Crystal record: PtNi3Si8 (P4/mmm)

This crystal was built from CoNi3Si8 (P4/mmm; itself made from NiSi2 by substitution) by replacing Co by Pt.

PBE: plane-wave DFT (Quantum ESPRESSO), gave the structure
SevenNet-l3i5: machine-learned potential, relaxed for itself

Computing times, on virtual CPUs of a shared server
Method | k-points | One run
PBE (Quantum ESPRESSO) | 9×9×3 | 2.3 min on 8 CPUs
revTPSS (VASP) | 9×9×3 | not given
SevenNet-l3i5 | n/a | under 1 s on 1 CPU
One run is the wall time to compute the 12-atom cell from scratch, at fixed geometry with those k-points, plus any analysis of its bands, orbitals and charges, which differs between methods.

The density of states is a broadened average over interpolated bands, and can be 20% or more from the value at the Fermi level itself. The properties listed below are for a state with no moment on Ni.

Property | Method and value
Formation energy (eV/atom) | PBE gives −0.347, SevenNet-l3i5 gives −0.395
Volume per atom (Å³) | PBE gives 14.21, SevenNet-l3i5 gives 14.04
Bulk modulus (GPa) | SevenNet-l3i5 gives 164
Density of states within 0.4 eV of E_F (states/eV per atom) | PBE gives 0.30

It has no band gap in PBE, and the states at the Fermi level are mainly Ni d and Si s. The tight-binding model GFN1-xTB has no result, as its cell changes shape by over a third as it relaxes.

At 0 K, SevenNet-l3i5 finds no imaginary vibration in a supercell of 48 atoms.

data_PtNi3Si8
_symmetry_space_group_name_H-M 'P4/mmm'
_symmetry_Int_Tables_number 123
_cell_length_a 3.906
_cell_length_b 3.906
_cell_length_c 11.179
_cell_angle_alpha 90
_cell_angle_beta 90
_cell_angle_gamma 90
loop_
_atom_site_label
_atom_site_fract_x
_atom_site_fract_y
_atom_site_fract_z
Si1 0 0.5 0.3601
Si2 0 0.5 0.1194
Pt1 0.5 0.5 0.5
Ni1 0 0 0.2399
Ni2 0.5 0.5 0